Monoclinic Ag2LaPS4 from first principles

Ag2LaPS4 was derived from Ag2BiAsS4 (C2/m; itself made from AgBiSe2 by substitution) by replacing As by P, then replacing Bi by La.

Method
Structure relaxed by PBEsol in the program VASP. Relaxed separately: the machine-learned potential PET-OMAD-S.

Computing times, on virtual CPUs of a shared server
Method | k-points | One run
PBEsol (VASP) | 11×11×6 | 4.7 min on 4 CPUs
PET-OMAD-S | n/a | under 1 s on 1 CPU
One run is the wall time to compute the 8-atom cell from scratch, at fixed geometry with those k-points, plus any analysis of its bands, orbitals and charges, which differs between methods.

A machine-learned potential finds that this structure, once disturbed, distorts and gains at least 173 meV per atom. The formation energy's elemental references include orthorhombic P and the S8 molecule.

Properties
Property | PBEsol | PET-OMAD-S
Formation energy (eV/atom) | −0.624 | −0.612
Volume per atom (Å³) | 19.19 | 19.17
Bulk modulus (GPa) | n/a | 68

It has no band gap in PBEsol.

Stability
At 0 K, PET-OMAD-S finds it unstable, with imaginary vibration at the zone centre (down to 257i cm⁻¹).

Structure
The crystal is monoclinic (C2/m). Its primitive cell in extended XYZ format, in Å:
8
Lattice="5.8063 -1.9361 -0.1022 5.8063 1.9361 -0.1022 -1.2445 0 6.8501" pbc="T T T"
S 3.487 0 4.513
S 6.881 0 2.133
S 10.153 0 0.525
S 0.215 0 6.121
P 5.806 0 -0.102
Ag 7.625 0 5.001
Ag 2.743 0 1.644
La -0.622 0 3.425

La has 6 S at 2.82 to 2.84 Å; Ag has 6 S at 2.62 to 2.96 Å; P has 6 S at 2.48 to 2.53 Å.